Relaxed structures: ScPd3

One point defect at a time was put into ScPd3: Sc vacancy; Pd-on-Sc antisite; Pd vacancy. The perfect cell has 32 atoms. Its lattice was held, and the atoms relaxed.

A neutral Sc vacancy in ScPd3 (Pm-3m), 32-atom cell, relaxed in PBEsol (VASP):
{"group": "Pm-3m", "cell": {"a": 7.889}, "sites": [["Pd", "12i", 0, 0.2473, 0.2473], ["Pd", "12j", 0.2497, 0.2497, 0.5], ["Sc", "1b", 0.5, 0.5, 0.5], ["Sc", "3c", 0, 0.5, 0.5], ["Sc", "3d", 0, 0, 0.5]]}

A neutral Pd-on-Sc antisite in ScPd3 (Pm-3m), 32-atom cell, relaxed in PBEsol (VASP):
{"group": "Pm-3m", "cell": {"a": 7.889}, "sites": [["Pd", "1a", 0, 0, 0], ["Pd", "12i", 0, 0.248, 0.248], ["Pd", "12j", 0.2502, 0.2502, 0.5], ["Sc", "1b", 0.5, 0.5, 0.5], ["Sc", "3c", 0, 0.5, 0.5], ["Sc", "3d", 0, 0, 0.5]]}

A neutral Pd vacancy in ScPd3 (Pm-3m), 32-atom cell, relaxed in PBEsol (VASP):
{"group": "P4/mmm", "cell": {"a": 7.889, "c": 7.889}, "sites": [["Pd", "1b", 0, 0, 0.5], ["Pd", "1c", 0.5, 0.5, 0], ["Pd", "1d", 0.5, 0.5, 0.5], ["Pd", "2e", 0, 0.5, 0.5], ["Pd", "2f", 0, 0.5, 0], ["Pd", "8s", 0, 0.2474, 0.2482], ["Pd", "8t", 0.2494, 0.5, 0.2486], ["Sc", "4j", 0.2457, 0.2457, 0], ["Sc", "4k", 0.2506, 0.2506, 0.5]]}
